Cubic Pb3MgO from first principles

This crystal was modelled from Ca3MgO (Pm-3m) by replacing Ca by Pb.

How was it computed?
We optimised the atoms and lattice with plane-wave r2SCAN in our DFT code, keeping the symmetry. For comparison we relaxed it with the hybrid HSE06 (our DFT code) and PBEsol (VASP).

Computing times, on virtual CPUs of a shared AMD EPYC server
Method | k-points | One run
r2SCAN (our DFT code) | 8×8×8 | 31 s on 1 CPU
r2SCAN (VASP) | 8×8×8 | not given
PBEsol (VASP) | 8×8×8 | not given
OFR2 (VASP) | 8×8×8 | not given
r2SCAN+rVV10 (our DFT code) | 8×8×8 | 50 s on 1 CPU
HSE06 (our DFT code) | 7×7×7 | 28 s on 4 CPUs
HSEsol+SOC (our DFT code) | 7×7×7 | 58 s on 16 CPUs
One run is the wall time to compute the 5-atom cell from scratch, at fixed geometry with those k-points, plus any analysis of its bands, orbitals and charges, which differs between methods.

A machine-learned potential finds that this structure, once disturbed, distorts and gains at least 39 meV per atom. r2SCAN: This metal's shear constants change too much with the k-mesh or smearing to give. HSE06 tends to make a metal's bands too wide and its moments too large, so a GGA is often nearer to measurement. The density of states is a broadened average over interpolated bands, and can be 20% or more from the value at the Fermi level itself.

Where are the atoms?
The crystal is cubic (Pm-3m). Its primitive cell in JSON:
{"lattice_angstrom": [[5.0036, 0.0, 0.0], [0.0, 5.0036, 0.0], [0.0, 0.0, 5.0036]], "species": ["O", "Mg", "Pb", "Pb", "Pb"], "fractional": [[0.5, 0.5, 0.5], [0.0, 0.0, 0.0], [0.0, 0.5, 0.5], [0.5, 0.0, 0.5], [0.5, 0.5, 0.0]]}

What is known of its stability?
At 0 K, PBEsol finds no imaginary vibration at the zone centre, though HSE06 finds it unstable, with imaginary vibration at the zone centre (down to 49i cm⁻¹).

What does the calculation predict?
Formation energy (eV/atom): r2SCAN gives −0.291, HSE06 gives −0.192, PBEsol gives −0.299
Volume per atom (Å³): r2SCAN gives 25.05, HSE06 gives 24.95, PBEsol gives 24.46
Bulk modulus (GPa): r2SCAN gives 54, HSE06 gives 54, PBEsol gives 56
Density of states at E_F (states/eV per atom): r2SCAN gives 0.37, HSE06 gives 0.33, PBEsol gives 0.41

It has no band gap in r2SCAN, and the states at the Fermi level are mainly Pb p. It has none in HSE06 or HSEsol+SOC either. With 11×11×11 k-points in place of 8×8×8, r2SCAN gives a density of states at E_F of 0.32 states/eV per atom.